Crystal record: HfTi3Pb2P2 (P-6m2)

HfTi3Pb2P2 was built from HfTi3Sb2P2 (P3m1) by rearranging the Ti and Hf atoms into a pattern of space group P3m1, then replacing Sb by Pb.

How was it computed?
The geometry is from r2SCAN (VASP, 450 eV cutoff) under symmetry constraints. Values from PBEsol (VASP) and the machine-learned potential SevenNet-0 follow a separate relaxation.

Computing times, on virtual CPUs of a shared Intel Xeon server
Method | k-points | One run
r2SCAN (VASP) | 10×10×1 | not given
r2SCAN (GPAW) | 10×10×1 | 9.1 min on 8 CPUs
PBEsol (VASP) | 10×10×1 | not given
SCAN+rVV10 (VASP) | 10×10×1 | not given
SevenNet-0 | n/a | under 1 s on 1 CPU
One run is the wall time to compute the 16-atom cell from scratch, at fixed geometry with those k-points, plus any analysis of its bands, orbitals and charges, which differs between methods.

The formation energy's elemental references include orthorhombic P. The density of states is a broadened average over interpolated bands, and can be 20% or more from the value at the Fermi level itself.

Where are the atoms?
The crystal is hexagonal (P-6m2). Its primitive cell in extended XYZ format, in Å:
16
Lattice="3.571 0 0 -1.7855 3.0926 0 0 0 27.9858" pbc="T T T"
P 1.786 1.031 5.649
P 1.786 1.031 19.333
P 1.786 1.031 12.501
P 1.786 1.031 26.804
Ti 0 0 4.393
Ti 0 0 18.089
Ti 0 2.062 6.903
Ti 0 2.062 11.247
Ti 0 0 0.061
Ti 0 0 13.758
Hf 0 2.062 20.772
Hf 0 2.062 25.364
Pb 0 0 9.075
Pb 0 0 23.068
Pb 0 2.062 2.231
Pb 0 2.062 15.92

What is known of its stability?
At 0 K, SevenNet-0 finds a vibration that is very soft or unstable.

What does the calculation predict?
Formation energy (eV/atom): r2SCAN gives −0.770, PBEsol gives −0.746, SevenNet-0 gives −0.740
Volume per atom (Å³): r2SCAN gives 19.32, PBEsol gives 18.80, SevenNet-0 gives 19.54
Bulk modulus (GPa): SevenNet-0 gives 72
Density of states within 0.4 eV of E_F (states/eV per atom): r2SCAN gives 0.72, PBEsol gives 0.70

It has no band gap in r2SCAN, and the states at the Fermi level are mainly Ti d.